Relaxed structures: ZrTiAs2

In ZrTiAs2, every Ti atom was replaced by Nb or Ta. Each began in the structure of ZrTiAs2, and the atoms and the lattice relaxed within its symmetry.

ZrTiAs2 (P-6m2), relaxed in r2SCAN (our DFT code):
{"group": "P-6m2", "cell": {"a": 3.741, "c": 12.453}, "sites": [["As", "1b", 0, 0, 0.5], ["As", "1e", "2/3", "1/3", 0], ["As", "2h", "1/3", "2/3", 0.2336], ["Ti", "2g", 0, 0, 0.1263], ["Zr", "2i", "2/3", "1/3", 0.3603]]}

ZrTiAs2 (P-6m2), relaxed in MS-PBEl (VASP):
{"group": "P-6m2", "cell": {"a": 3.729, "c": 12.484}, "sites": [["As", "1b", 0, 0, 0.5], ["As", "1e", "2/3", "1/3", 0], ["As", "2h", "1/3", "2/3", 0.2334], ["Ti", "2g", 0, 0, 0.1265], ["Zr", "2i", "2/3", "1/3", 0.36]]}

ZrTiAs2 (P-6m2), relaxed in r2SCAN+rVV10 (VASP):
{"group": "P-6m2", "cell": {"a": 3.733, "c": 12.437}, "sites": [["As", "1b", 0, 0, 0.5], ["As", "1e", "2/3", "1/3", 0], ["As", "2h", "1/3", "2/3", 0.2335], ["Ti", "2g", 0, 0, 0.1263], ["Zr", "2i", "2/3", "1/3", 0.3603]]}

ZrTiAs2 (P-6m2), relaxed in HSE06 (our DFT code):
{"group": "P-6m2", "cell": {"a": 3.713, "c": 12.414}, "sites": [["As", "1b", 0, 0, 0.5], ["As", "1e", "2/3", "1/3", 0], ["As", "2h", "1/3", "2/3", 0.2329], ["Ti", "2g", 0, 0, 0.1268], ["Zr", "2i", "2/3", "1/3", 0.3599]]}

ZrNbAs2 (P-6m2), unstable to distortion according to a learned potential, relaxed in PBEsol (our DFT code):
{"group": "P-6m2", "cell": {"a": 3.745, "c": 12.356}, "sites": [["As", "1b", 0, 0, 0.5], ["As", "1e", "2/3", "1/3", 0], ["As", "2h", "1/3", "2/3", 0.2406], ["Nb", "2g", 0, 0, 0.13], ["Zr", "2i", "2/3", "1/3", 0.3608]]}

ZrNbAs2 (P-6m2), unstable to distortion according to a learned potential, relaxed in MS-PBEl (VASP):
{"group": "P-6m2", "cell": {"a": 3.773, "c": 12.402}, "sites": [["As", "1b", 0, 0, 0.5], ["As", "1e", "2/3", "1/3", 0], ["As", "2h", "1/3", "2/3", 0.2399], ["Nb", "2g", 0, 0, 0.1303], ["Zr", "2i", "2/3", "1/3", 0.3598]]}

ZrNbAs2 (P-6m2), unstable to distortion according to a learned potential, relaxed in r2SCAN+rVV10 (VASP):
{"group": "P-6m2", "cell": {"a": 3.786, "c": 12.415}, "sites": [["As", "1b", 0, 0, 0.5], ["As", "1e", "2/3", "1/3", 0], ["As", "2h", "1/3", "2/3", 0.2413], ["Nb", "2g", 0, 0, 0.1304], ["Zr", "2i", "2/3", "1/3", 0.3609]]}

ZrNbAs2 (P-6m2), unstable to distortion according to a learned potential, relaxed in HSE06 (our DFT code):
{"group": "P-6m2", "cell": {"a": 3.769, "c": 12.336}, "sites": [["As", "1b", 0, 0, 0.5], ["As", "1e", "2/3", "1/3", 0], ["As", "2h", "1/3", "2/3", 0.2403], ["Nb", "2g", 0, 0, 0.1313], ["Zr", "2i", "2/3", "1/3", 0.3591]]}

ZrTaAs2 (P-6m2), unstable to distortion according to a learned potential, relaxed in PBEsol (our DFT code):
{"group": "P-6m2", "cell": {"a": 3.751, "c": 12.267}, "sites": [["As", "1b", 0, 0, 0.5], ["As", "1e", "2/3", "1/3", 0], ["As", "2h", "1/3", "2/3", 0.2393], ["Ta", "2g", 0, 0, 0.1291], ["Zr", "2i", "2/3", "1/3", 0.3603]]}

ZrTaAs2 (P-6m2), unstable to distortion according to a learned potential, relaxed in MS-PBEl (VASP):
{"group": "P-6m2", "cell": {"a": 3.778, "c": 12.294}, "sites": [["As", "1b", 0, 0, 0.5], ["As", "1e", "2/3", "1/3", 0], ["As", "2h", "1/3", "2/3", 0.2379], ["Ta", "2g", 0, 0, 0.129], ["Zr", "2i", "2/3", "1/3", 0.3591]]}

ZrTaAs2 (P-6m2), unstable to distortion according to a learned potential, relaxed in r2SCAN+rVV10 (VASP):
{"group": "P-6m2", "cell": {"a": 3.781, "c": 12.321}, "sites": [["As", "1b", 0, 0, 0.5], ["As", "1e", "2/3", "1/3", 0], ["As", "2h", "1/3", "2/3", 0.2388], ["Ta", "2g", 0, 0, 0.1286], ["Zr", "2i", "2/3", "1/3", 0.3602]]}

ZrTaAs2 (P-6m2), unstable to distortion according to a learned potential, relaxed in HSE06 (our DFT code):
{"group": "P-6m2", "cell": {"a": 3.775, "c": 12.257}, "sites": [["As", "1b", 0, 0, 0.5], ["As", "1e", "2/3", "1/3", 0], ["As", "2h", "1/3", "2/3", 0.2395], ["Ta", "2g", 0, 0, 0.13], ["Zr", "2i", "2/3", "1/3", 0.3591]]}
